Relaxed structures: ZrTaC2

One point defect at a time was put into ZrTaC2: Ta-on-Zr antisite; Ta vacancy; H interstitial. The perfect cell has 28 atoms. Its lattice was held, and the atoms relaxed.

A neutral Ta-on-Zr antisite in ZrTaC2 (R-3m), 28-atom cell, relaxed in r2SCAN (VASP):
{"group": "R-3", "cell": {"a": 8.552, "c": 15.927}, "sites": [["C", "6c", 0, 0, 0.2452], ["C", "18f", 0.0458, 0.8135, 0.9136], ["C", "18f", 0.0479, 0.8094, 0.4214], ["Ta", "3a", 0, 0, 0], ["Ta", "3b", 0, 0, 0.5], ["Ta", "18f", 0.0466, 0.8089, 0.1666], ["Zr", "18f", 0.0483, 0.8093, 0.6667]]}

A neutral Ta-on-Zr antisite in ZrTaC2 (R-3m), 28-atom cell, relaxed in LDA (VASP):
{"group": "R-3", "cell": {"a": 8.455, "c": 15.745}, "sites": [["C", "6c", 0, 0, 0.2454], ["C", "18f", 0.0458, 0.8132, 0.9137], ["C", "18f", 0.048, 0.8095, 0.4212], ["Ta", "3a", 0, 0, 0], ["Ta", "3b", 0, 0, 0.5], ["Ta", "18f", 0.0463, 0.8085, 0.1668], ["Zr", "18f", 0.0484, 0.8093, 0.6666]]}

A neutral Ta vacancy in ZrTaC2 (R-3m), 28-atom cell, relaxed in LDA (VASP):
{"group": "R-3", "cell": {"a": 8.455, "c": 15.745}, "sites": [["C", "6c", 0, 0, 0.2523], ["C", "18f", 0.0454, 0.8077, 0.412], ["C", "18f", 0.0502, 0.7977, 0.9195], ["Ta", "18f", 0.0501, 0.8073, 0.667], ["Zr", "3b", 0, 0, 0.5], ["Zr", "18f", 0.0507, 0.8156, 0.1629]]}

A neutral H interstitial in ZrTaC2 (R-3m), 28-atom cell, relaxed in r2SCAN (VASP):
{"group": "R3", "cell": {"a": 8.552, "c": 15.927}, "sites": [["C", "3a", 0, 0, 0.0209], ["C", "3a", 0, 0, 0.5346], ["C", "9b", 0.0474, 0.8096, 0.6918], ["C", "9b", 0.0482, 0.8103, 0.2009], ["C", "9b", 0.1424, 0.4295, 0.0251], ["C", "9b", 0.1442, 0.4284, 0.5349], ["H", "3a", 0, 0, 0.0923], ["Ta", "3a", 0, 0, 0.2801], ["Ta", "9b", 0.046, 0.8052, 0.9459], ["Ta", "9b", 0.1434, 0.4285, 0.2801], ["Zr", "3a", 0, 0, 0.7795], ["Zr", "9b", 0.0456, 0.8082, 0.4465], ["Zr", "9b", 0.1344, 0.4185, 0.7817]]}

A neutral H interstitial in ZrTaC2 (R-3m), 28-atom cell, relaxed in LDA (VASP):
{"group": "R3", "cell": {"a": 8.455, "c": 15.745}, "sites": [["C", "3a", 0, 0, 0.022], ["C", "3a", 0, 0, 0.5342], ["C", "9b", 0.0473, 0.8098, 0.6919], ["C", "9b", 0.0481, 0.8104, 0.2006], ["C", "9b", 0.1425, 0.4296, 0.0251], ["C", "9b", 0.1444, 0.4286, 0.5346], ["H", "3a", 0, 0, 0.0954], ["Ta", "3a", 0, 0, 0.2799], ["Ta", "9b", 0.0469, 0.8065, 0.946], ["Ta", "9b", 0.1434, 0.4287, 0.2799], ["Zr", "3a", 0, 0, 0.7796], ["Zr", "9b", 0.0459, 0.8083, 0.4465], ["Zr", "9b", 0.1349, 0.4189, 0.7812]]}
